Relaxed structures: PbSn4Se5

In PbSn4Se5, every Se atom was replaced by S or Te. Each began in the structure of PbSn4Se5, and the atoms and the lattice relaxed within its symmetry.

PbSn4Se5 (C2/m), relaxed in LDA (CP2K):
{"group": "C2/m", "cell": {"a": 13.884, "b": 4.185, "c": 10.25, "beta": 119.47}, "sites": [["Pb", "2a", 0, 0, 0], ["Se", "2c", 0, 0, 0.5], ["Se", "4i", 0.1028, 0.5, 0.8982], ["Se", "4i", 0.2015, 0, 0.304], ["Sn", "4i", 0.0988, 0.5, 0.3989], ["Sn", "4i", 0.201, 0, 0.7986]]}

PbSn4S5 (C2/m), unstable to distortion according to a learned potential, relaxed in LDA (CP2K):
{"group": "C2/m", "cell": {"a": 13.402, "b": 4.044, "c": 9.896, "beta": 119.45}, "sites": [["Pb", "2a", 0, 0, 0], ["S", "2c", 0, 0, 0.5], ["S", "4i", 0.1031, 0.5, 0.8979], ["S", "4i", 0.2017, 0, 0.3045], ["Sn", "4i", 0.0991, 0.5, 0.3995], ["Sn", "4i", 0.2006, 0, 0.7984]]}

PbSn4Te5 (C2/m), relaxed in LDA (CP2K):
{"group": "C2/m", "cell": {"a": 14.717, "b": 4.431, "c": 10.868, "beta": 119.55}, "sites": [["Pb", "2a", 0, 0, 0], ["Sn", "4i", 0.0987, 0.5, 0.3988], ["Sn", "4i", 0.201, 0, 0.7986], ["Te", "2c", 0, 0, 0.5], ["Te", "4i", 0.1027, 0.5, 0.8984], ["Te", "4i", 0.2013, 0, 0.3037]]}

PbSn4S5 (C2/m), held on the lattice of PbSn4Se5, relaxed in LDA (CP2K):
{"group": "C2/m", "cell": {"a": 13.883, "b": 4.185, "c": 10.249, "beta": 119.47}, "sites": [["Pb", "2a", 0, 0, 0], ["S", "2c", 0, 0, 0.5], ["S", "4i", 0.1028, 0.5, 0.8988], ["S", "4i", 0.2017, 0, 0.3041], ["Sn", "4i", 0.1004, 0.5, 0.4014], ["Sn", "4i", 0.1998, 0, 0.7993]]}
